Relaxed structures: UCdO4

Biaxial strain was applied to UCdO4 in the (0001) plane. Positive strain is tensile. The atoms and the rest of the lattice relaxed, so that the only stress is the imposed one.

UCdO4 (R-3m), relaxed in r2SCAN (our DFT code):
{"group": "R-3m", "cell": {"a": 3.85, "c": 17.638}, "sites": [["Cd", "3b", 0, 0, 0.5], ["O", "6c", 0, 0, 0.1128], ["O", "6c", 0, 0, 0.3622], ["U", "3a", 0, 0, 0]]}

UCdO4 (R-3m), relaxed in PBEsol+D3(BJ) (our DFT code):
{"group": "R-3m", "cell": {"a": 3.794, "c": 17.608}, "sites": [["Cd", "3b", 0, 0, 0.5], ["O", "6c", 0, 0, 0.1135], ["O", "6c", 0, 0, 0.3618], ["U", "3a", 0, 0, 0]]}

UCdO4 (R-3m), relaxed in mBEEF (VASP):
{"group": "R-3m", "cell": {"a": 3.833, "c": 17.902}, "sites": [["Cd", "3b", 0, 0, 0.5], ["O", "6c", 0, 0, 0.1109], ["O", "6c", 0, 0, 0.3612], ["U", "3a", 0, 0, 0]]}

UCdO4 (R-3m), relaxed in r2SCAN+SOC (our DFT code):
{"group": "R-3m", "cell": {"a": 3.84, "c": 17.69}, "sites": [["Cd", "3b", 0, 0, 0.5], ["O", "6c", 0, 0, 0.1126], ["O", "6c", 0, 0, 0.3618], ["U", "3a", 0, 0, 0]]}

UCdO4 (R-3m), +1.5% biaxial strain in the (0001) plane, relaxed in r2SCAN (our DFT code):
{"group": "R-3m", "cell": {"a": 3.909, "c": 17.291}, "sites": [["Cd", "3b", 0, 0, 0.5], ["O", "6c", 0, 0, 0.1138], ["O", "6c", 0, 0, 0.3622], ["U", "3a", 0, 0, 0]]}

UCdO4 (R-3m), +1.5% biaxial strain in the (0001) plane, relaxed in PBEsol (our DFT code):
{"group": "R-3m", "cell": {"a": 3.867, "c": 17.411}, "sites": [["Cd", "3b", 0, 0, 0.5], ["O", "6c", 0, 0, 0.1139], ["O", "6c", 0, 0, 0.3614], ["U", "3a", 0, 0, 0]]}

UCdO4 (R-3m), +1.5% biaxial strain in the (0001) plane, relaxed in mBEEF (VASP):
{"group": "R-3m", "cell": {"a": 3.89, "c": 17.545}, "sites": [["Cd", "3b", 0, 0, 0.5], ["O", "6c", 0, 0, 0.1119], ["O", "6c", 0, 0, 0.3614], ["U", "3a", 0, 0, 0]]}

UCdO4 (R-3m), +1.5% biaxial strain in the (0001) plane, relaxed in r2SCAN+SOC (our DFT code):
{"group": "R-3m", "cell": {"a": 3.898, "c": 17.348}, "sites": [["Cd", "3b", 0, 0, 0.5], ["O", "6c", 0, 0, 0.1136], ["O", "6c", 0, 0, 0.3617], ["U", "3a", 0, 0, 0]]}

UCdO4 (R-3m), +3% biaxial strain in the (0001) plane, relaxed in r2SCAN (our DFT code):
{"group": "R-3m", "cell": {"a": 3.967, "c": 16.968}, "sites": [["Cd", "3b", 0, 0, 0.5], ["O", "6c", 0, 0, 0.1147], ["O", "6c", 0, 0, 0.3623], ["U", "3a", 0, 0, 0]]}

UCdO4 (R-3m), +3% biaxial strain in the (0001) plane, relaxed in PBEsol (our DFT code):
{"group": "R-3m", "cell": {"a": 3.924, "c": 17.064}, "sites": [["Cd", "3b", 0, 0, 0.5], ["O", "6c", 0, 0, 0.115], ["O", "6c", 0, 0, 0.3614], ["U", "3a", 0, 0, 0]]}

UCdO4 (R-3m), +3% biaxial strain in the (0001) plane, relaxed in mBEEF (VASP):
{"group": "R-3m", "cell": {"a": 3.948, "c": 17.218}, "sites": [["Cd", "3b", 0, 0, 0.5], ["O", "6c", 0, 0, 0.1128], ["O", "6c", 0, 0, 0.3617], ["U", "3a", 0, 0, 0]]}

UCdO4 (R-3m), +3% biaxial strain in the (0001) plane, relaxed in r2SCAN+SOC (our DFT code):
{"group": "R-3m", "cell": {"a": 3.955, "c": 17.023}, "sites": [["Cd", "3b", 0, 0, 0.5], ["O", "6c", 0, 0, 0.1146], ["O", "6c", 0, 0, 0.3617], ["U", "3a", 0, 0, 0]]}

UCdO4 (R-3m), +4.5% biaxial strain in the (0001) plane, relaxed in r2SCAN (our DFT code) (doubtful: two programs disagree under PBEsol):
{"group": "R-3m", "cell": {"a": 4.025, "c": 16.673}, "sites": [["Cd", "3b", 0, 0, 0.5], ["O", "6c", 0, 0, 0.1156], ["O", "6c", 0, 0, 0.3623], ["U", "3a", 0, 0, 0]]}

UCdO4 (R-3m), +4.5% biaxial strain in the (0001) plane, relaxed in PBEsol (our DFT code) (doubtful: two programs disagree under PBEsol):
{"group": "R-3m", "cell": {"a": 3.981, "c": 16.739}, "sites": [["Cd", "3b", 0, 0, 0.5], ["O", "6c", 0, 0, 0.116], ["O", "6c", 0, 0, 0.3615], ["U", "3a", 0, 0, 0]]}

UCdO4 (R-3m), +4.5% biaxial strain in the (0001) plane, relaxed in PBEsol+D3(BJ) (our DFT code):
{"group": "R-3m", "cell": {"a": 3.964, "c": 16.587}, "sites": [["Cd", "3b", 0, 0, 0.5], ["O", "6c", 0, 0, 0.1169], ["O", "6c", 0, 0, 0.3612], ["U", "3a", 0, 0, 0]]}

UCdO4 (R-3m), +4.5% biaxial strain in the (0001) plane, relaxed in mBEEF (VASP):
{"group": "R-3m", "cell": {"a": 4.005, "c": 16.925}, "sites": [["Cd", "3b", 0, 0, 0.5], ["O", "6c", 0, 0, 0.1136], ["O", "6c", 0, 0, 0.3621], ["U", "3a", 0, 0, 0]]}

UCdO4 (R-3m), +4.5% biaxial strain in the (0001) plane, relaxed in r2SCAN+SOC (our DFT code):
{"group": "R-3m", "cell": {"a": 4.013, "c": 16.722}, "sites": [["Cd", "3b", 0, 0, 0.5], ["O", "6c", 0, 0, 0.1155], ["O", "6c", 0, 0, 0.3618], ["U", "3a", 0, 0, 0]]}

UCdO4 (R-3m), +4.5% biaxial strain in the (0001) plane, other dimensions held, relaxed in r2SCAN (our DFT code):
{"group": "R-3m", "cell": {"a": 4.025, "c": 17.635}, "sites": [["Cd", "3b", 0, 0, 0.5], ["O", "6c", 0, 0, 0.1113], ["O", "6c", 0, 0, 0.3626], ["U", "3a", 0, 0, 0]]}

UCdO4 (R-3m), +4.5% biaxial strain in the (0001) plane, other dimensions held, relaxed in PBEsol (our DFT code):
{"group": "R-3m", "cell": {"a": 3.981, "c": 17.775}, "sites": [["Cd", "3b", 0, 0, 0.5], ["O", "6c", 0, 0, 0.1115], ["O", "6c", 0, 0, 0.3611], ["U", "3a", 0, 0, 0]]}

UCdO4 (R-3m), +4.5% biaxial strain in the (0001) plane, other dimensions held, relaxed in mBEEF (VASP):
{"group": "R-3m", "cell": {"a": 4.005, "c": 17.901}, "sites": [["Cd", "3b", 0, 0, 0.5], ["O", "6c", 0, 0, 0.1094], ["O", "6c", 0, 0, 0.3617], ["U", "3a", 0, 0, 0]]}

UCdO4 (R-3m), +4.5% biaxial strain in the (0001) plane, other dimensions held, relaxed in r2SCAN+SOC (our DFT code):
{"group": "R-3m", "cell": {"a": 4.013, "c": 17.689}, "sites": [["Cd", "3b", 0, 0, 0.5], ["O", "6c", 0, 0, 0.1112], ["O", "6c", 0, 0, 0.3619], ["U", "3a", 0, 0, 0]]}
